Relaxed structures: Al4PSbAs2

One point defect at a time was put into Al4PSbAs2: Sb-on-P antisite; As vacancy (site 1 of 2); As vacancy (site 2 of 2). The perfect cell has 32 atoms. Its lattice was held, and the atoms relaxed.

A neutral Sb-on-P antisite in Al4PSbAs2 (I-4), 32-atom cell, relaxed in r2SCAN (VASP):
{"group": "I-4", "cell": {"a": 8.133, "c": 22.968}, "sites": [["Al", "8g", 0.0114, 0.2513, 0.3063], ["Al", "8g", 0.0124, 0.7574, 0.5588], ["Al", "8g", 0.0131, 0.2582, 0.8099], ["Al", "8g", 0.0154, 0.7374, 0.0647], ["As", "4e", 0, 0, 0.2465], ["As", "4f", 0, 0.5, 0.5003], ["As", "8g", 0.2437, 0.7551, 0.6272], ["P", "2b", 0, 0, 0.5], ["P", "2c", 0, 0.5, 0.25], ["P", "2d", 0, 0.5, 0.75], ["Sb", "2a", 0, 0, 0], ["Sb", "8g", 0.2465, 0.2469, 0.6264]]}

A neutral Sb-on-P antisite in Al4PSbAs2 (I-4), 32-atom cell, relaxed in PBEsol (VASP):
{"group": "I-4", "cell": {"a": 8.131, "c": 22.951}, "sites": [["Al", "8g", 0.0113, 0.2512, 0.306], ["Al", "8g", 0.0124, 0.7577, 0.5587], ["Al", "8g", 0.013, 0.2588, 0.81], ["Al", "8g", 0.0156, 0.7374, 0.0647], ["As", "4e", 0, 0, 0.246], ["As", "4f", 0, 0.5, 0.5005], ["As", "8g", 0.2431, 0.7555, 0.6272], ["P", "2b", 0, 0, 0.5], ["P", "2c", 0, 0.5, 0.25], ["P", "2d", 0, 0.5, 0.75], ["Sb", "2a", 0, 0, 0], ["Sb", "8g", 0.2463, 0.2466, 0.6264]]}

A neutral As vacancy (site 1 of 2) in Al4PSbAs2 (I-4), 32-atom cell, spin-polarized, relaxed in r2SCAN (VASP):
31
Lattice="-5.751 -5.751 0 5.751 -5.751 0 0 -5.751 11.484" pbc="T T T"
As 2.844 -2.887 0.006
P -0.081 -5.805 0.087
Al 4.402 -7.23 1.312
Al 1.295 -10.048 1.411
Al 1.294 -4.287 1.36
Al -1.433 -7.303 1.504
Sb 2.838 -5.789 2.863
As -0.054 -2.892 2.857
As -0.111 -8.786 3.009
Sb -3.06 -5.842 3.025
Al -1.44 -4.26 4.347
Al 1.325 -7.334 4.359
Al -1.505 -10.166 4.633
Al -4.621 -7.353 4.627
P 2.987 -8.497 5.659
As -0.001 -5.741 5.747
P -2.95 -8.643 5.79
Al -1.192 -12.553 6.528
Al -1.564 -7.151 7.047
Al -4.218 -10.101 7.183
Al 1.995 -9.66 7.412
Sb -0.082 -14.225 8.465
As -2.748 -11.561 8.478
As 2.896 -11.521 8.649
Sb -0.042 -8.629 8.627
Al 1.385 -12.844 10.148
Al -1.519 -10.245 10.14
Al 4.316 -10.091 10.099
Al 1.545 -7.045 10.069
P -5.731 -11.484 11.435
As 2.83 -14.401 11.475

A neutral As vacancy (site 1 of 2) in Al4PSbAs2 (I-4), 32-atom cell, spin-polarized, relaxed in PBEsol (VASP):
31
Lattice="-5.7495 -5.7495 0 5.7495 -5.7495 0 0 -5.7495 11.4753" pbc="T T T"
As 2.844 -2.889 0.003
P -0.089 -5.811 0.105
Al 4.405 -7.223 1.297
Al 1.297 -10.048 1.412
Al 1.292 -4.285 1.361
Al -1.439 -7.309 1.518
Sb 2.843 -5.789 2.86
As -0.051 -2.88 2.856
As -0.119 -8.803 3.019
Sb -3.072 -5.849 3.038
Al -1.442 -4.256 4.341
Al 1.322 -7.335 4.352
Al -1.497 -10.185 4.653
Al -4.646 -7.335 4.651
P 3.003 -8.471 5.648
As 0.006 -5.73 5.743
P -2.954 -8.64 5.777
Al -1.178 -12.518 6.489
Al -1.563 -7.151 7.032
Al -4.212 -10.092 7.188
Al 2.032 -9.628 7.428
Sb -0.11 -14.21 8.436
As -2.729 -11.576 8.451
As 2.89 -11.534 8.648
Sb -0.049 -8.636 8.62
Al 1.549 -7.047 10.049
Al 1.363 -12.847 10.142
Al -1.521 -10.258 10.136
Al 4.315 -10.093 10.085
P -5.72 -11.478 11.416
As 2.827 -14.4 11.46

A neutral As vacancy (site 2 of 2) in Al4PSbAs2 (I-4), 32-atom cell, spin-polarized, relaxed in r2SCAN (VASP):
{"group": "I-4", "cell": {"a": 8.133, "c": 22.968}, "sites": [["Al", "8g", 0.0045, 0.2065, 0.5668], ["Al", "8g", 0.006, 0.7365, 0.3153], ["Al", "8g", 0.0067, 0.2417, 0.0645], ["Al", "8g", 0.0071, 0.7354, 0.8174], ["As", "2a", 0, 0, 0], ["As", "2c", 0, 0.5, 0.25], ["As", "2d", 0, 0.5, 0.75], ["As", "8g", 0.2473, 0.2519, 0.3754], ["P", "8g", 0.2462, 0.7499, 0.3757], ["Sb", "4e", 0, 0, 0.2486], ["Sb", "4f", 0, 0.5, 0.5046]]}

A neutral As vacancy (site 2 of 2) in Al4PSbAs2 (I-4), 32-atom cell, spin-polarized, relaxed in PBEsol (VASP):
{"group": "I-4", "cell": {"a": 8.131, "c": 22.951}, "sites": [["Al", "8g", 0.0045, 0.2001, 0.5658], ["Al", "8g", 0.0063, 0.737, 0.3153], ["Al", "8g", 0.0071, 0.243, 0.0641], ["Al", "8g", 0.0077, 0.7345, 0.8181], ["As", "2a", 0, 0, 0], ["As", "2c", 0, 0.5, 0.25], ["As", "2d", 0, 0.5, 0.75], ["As", "8g", 0.2467, 0.2514, 0.3759], ["P", "8g", 0.2453, 0.7509, 0.3763], ["Sb", "4e", 0, 0, 0.2479], ["Sb", "4f", 0, 0.5, 0.5058]]}
